Relaxed structures: TlCdSb

One point defect at a time was put into TlCdSb: Cd-on-Tl antisite; Cd interstitial. The perfect cell has 24 atoms. Its lattice was held, and the atoms relaxed.

TlCdSb (Pnma), relaxed in PBEsol:
{"group": "Pnma", "cell": {"a": 8.074, "b": 4.927, "c": 8.395}, "sites": [["Cd", "4c", 0.1614, 0.75, 0.0875], ["Sb", "4c", 0.2087, 0.25, 0.9076], ["Tl", "4c", 0.0014, 0.75, 0.6844]]}

A neutral Cd-on-Tl antisite in TlCdSb (Pnma), 24-atom cell, relaxed in PBEsol:
24
Lattice="-8.0736 4.9271 0 8.0736 4.9271 0 0 4.9271 -8.3952" pbc="T T T"
Cd -1.267 8.569 -7.636
Sb 1.739 8.566 -7.624
Sb -6.335 8.679 -7.624
Cd 6.807 8.676 -7.636
Cd -4.245 11.086 -7.081
Tl 4.048 11.086 -6.848
Tl 0.064 6.159 -5.715
Tl 0.011 11.086 -5.745
Cd 2.808 8.533 -4.951
Cd -5.265 8.712 -4.951
Sb -2.314 8.59 -4.95
Sb 5.76 8.655 -4.95
Sb -5.692 6.159 -3.51
Cd 5.346 6.159 -3.545
Cd -2.687 6.159 -3.359
Sb 2.33 6.159 -3.351
Tl -0.008 3.719 -2.629
Tl -0.008 8.599 -2.629
Tl -4.058 3.659 -1.573
Tl 4.016 3.732 -1.573
Cd -6.782 6.159 -0.845
Sb 6.38 6.159 -0.81
Cd 1.24 6.159 -0.653
Sb -1.888 6.159 -0.556

A neutral Cd-on-Tl antisite in TlCdSb (Pnma), 24-atom cell, relaxed in r2SCAN (doubtful: it relaxed to a cell whose proportions differ from the given one's by over 8%):
24
Lattice="-8.6706 4.9331 0 8.6706 4.9331 0 0 4.9331 -8.266" pbc="T T T"
Cd -1.303 8.611 -7.54
Cd -1.303 13.588 -7.54
Sb 1.68 8.61 -7.443
Sb -6.991 8.655 -7.443
Tl 4.411 11.099 -6.875
Cd -3.899 11.099 -6.789
Tl 0.061 11.099 -5.562
Tl 0.11 6.166 -5.544
Sb 5.952 8.572 -5.019
Sb -2.719 8.694 -5.019
Cd 2.964 8.552 -4.871
Cd -5.706 8.714 -4.871
Cd -2.988 6.166 -3.479
Sb -6.029 6.166 -3.381
Cd 5.623 6.166 -3.338
Sb 2.645 6.166 -3.241
Tl -0.133 3.701 -2.711
Tl -0.133 8.632 -2.711
Tl 4.228 3.583 -1.367
Tl -4.443 3.817 -1.367
Cd -7.264 6.166 -0.764
Sb -1.797 6.166 -0.796
Sb 7.028 6.166 -0.839
Cd 1.335 6.166 -0.682

A neutral Cd interstitial in TlCdSb (Pnma), 24-atom cell, relaxed in PBEsol:
25
Lattice="-8.0736 4.9271 0 8.0736 4.9271 0 0 4.9271 -8.3952" pbc="T T T"
Sb 1.806 8.513 -7.72
Cd -1.236 8.621 -7.657
Sb -6.268 8.732 -7.72
Cd -1.236 13.552 -7.657
Tl 3.92 11.086 -6.661
Tl -3.859 11.086 -6.248
Tl 0.179 11.086 -5.979
Tl -0.067 6.159 -5.814
Cd -5.393 8.591 -4.959
Sb -2.306 8.576 -4.95
Cd 2.681 8.654 -4.959
Sb 5.768 8.668 -4.95
Sb 2.132 6.159 -3.527
Cd 6.2 6.159 -3.524
Sb -5.871 6.159 -3.439
Cd -2.765 6.159 -3.406
Tl -0.008 3.868 -2.596
Tl -0.008 8.45 -2.596
Tl 4.028 4.048 -1.895
Tl 4.028 8.27 -1.895
Cd 0.732 1.232 -0.865
Cd -4.528 6.159 -0.702
Sb -1.623 6.159 -0.721
Cd 1.525 6.159 -0.658
Sb 6.007 6.159 -0.624
